Relaxed structures: Cd4SSe2Te

In Cd4SSe2Te, every Cd atom was replaced by Mg, Zn or Hg. Each began in the structure of Cd4SSe2Te, and the atoms and the lattice relaxed within its symmetry.

Cd4SSe2Te (P3m1), relaxed in PBEsol (CP2K):
{"group": "P3m1", "cell": {"a": 4.354, "c": 14.253}, "sites": [["Cd", "1b", "1/3", "2/3", 0.515], ["Cd", "1b", "1/3", "2/3", 0.988], ["Cd", "1c", "2/3", "1/3", 0.2338], ["Cd", "1c", "2/3", "1/3", 0.762], ["S", "1b", "1/3", "2/3", 0.8097], ["Se", "1c", "2/3", "1/3", 0.0487], ["Se", "1c", "2/3", "1/3", 0.5752], ["Te", "1b", "1/3", "2/3", 0.316]]}

Mg4SSe2Te (P3m1), relaxed in PBE (VASP):
{"group": "P3m1", "cell": {"a": 4.29, "c": 13.852}, "sites": [["Mg", "1b", "1/3", "2/3", 0.5192], ["Mg", "1b", "1/3", "2/3", 0.9865], ["Mg", "1c", "2/3", "1/3", 0.2326], ["Mg", "1c", "2/3", "1/3", 0.7641], ["S", "1b", "1/3", "2/3", 0.8092], ["Se", "1c", "2/3", "1/3", 0.0448], ["Se", "1c", "2/3", "1/3", 0.5764], ["Te", "1b", "1/3", "2/3", 0.3154]]}

Zn4SSe2Te (P3m1), relaxed in PBE (VASP):
{"group": "P3m1", "cell": {"a": 4.082, "c": 13.398}, "sites": [["S", "1b", "1/3", "2/3", 0.8116], ["Se", "1c", "2/3", "1/3", 0.05], ["Se", "1c", "2/3", "1/3", 0.5748], ["Te", "1b", "1/3", "2/3", 0.3146], ["Zn", "1b", "1/3", "2/3", 0.5136], ["Zn", "1b", "1/3", "2/3", 0.9881], ["Zn", "1c", "2/3", "1/3", 0.2346], ["Zn", "1c", "2/3", "1/3", 0.761]]}

Hg4SSe2Te (P3m1), relaxed in PBE (VASP):
{"group": "P3m1", "cell": {"a": 4.454, "c": 14.594}, "sites": [["Hg", "1b", "1/3", "2/3", 0.5119], ["Hg", "1b", "1/3", "2/3", 0.9894], ["Hg", "1c", "2/3", "1/3", 0.2359], ["Hg", "1c", "2/3", "1/3", 0.7607], ["S", "1b", "1/3", "2/3", 0.8107], ["Se", "1c", "2/3", "1/3", 0.0511], ["Se", "1c", "2/3", "1/3", 0.5737], ["Te", "1b", "1/3", "2/3", 0.3149]]}

Hg4SSe2Te (P3m1), relaxed in r2SCAN (VASP):
{"group": "P3m1", "cell": {"a": 4.4, "c": 14.415}, "sites": [["Hg", "1b", "1/3", "2/3", 0.5122], ["Hg", "1b", "1/3", "2/3", 0.9893], ["Hg", "1c", "2/3", "1/3", 0.2354], ["Hg", "1c", "2/3", "1/3", 0.7611], ["S", "1b", "1/3", "2/3", 0.8104], ["Se", "1c", "2/3", "1/3", 0.0507], ["Se", "1c", "2/3", "1/3", 0.574], ["Te", "1b", "1/3", "2/3", 0.3151]]}

Hg4SSe2Te (P3m1), relaxed in PBEsol (CP2K):
{"group": "P3m1", "cell": {"a": 4.39, "c": 14.404}, "sites": [["Hg", "1b", "1/3", "2/3", 0.5136], ["Hg", "1b", "1/3", "2/3", 0.9882], ["Hg", "1c", "2/3", "1/3", 0.2341], ["Hg", "1c", "2/3", "1/3", 0.7622], ["S", "1b", "1/3", "2/3", 0.8097], ["Se", "1c", "2/3", "1/3", 0.0499], ["Se", "1c", "2/3", "1/3", 0.5748], ["Te", "1b", "1/3", "2/3", 0.3158]]}

Hg4SSe2Te (P3m1), held on the lattice of Cd4SSe2Te, relaxed in PBE (VASP):
{"group": "P3m1", "cell": {"a": 4.413, "c": 14.417}, "sites": [["Hg", "1b", "1/3", "2/3", 0.5123], ["Hg", "1b", "1/3", "2/3", 0.9893], ["Hg", "1c", "2/3", "1/3", 0.2357], ["Hg", "1c", "2/3", "1/3", 0.7613], ["S", "1b", "1/3", "2/3", 0.81], ["Se", "1c", "2/3", "1/3", 0.0506], ["Se", "1c", "2/3", "1/3", 0.5739], ["Te", "1b", "1/3", "2/3", 0.3152]]}
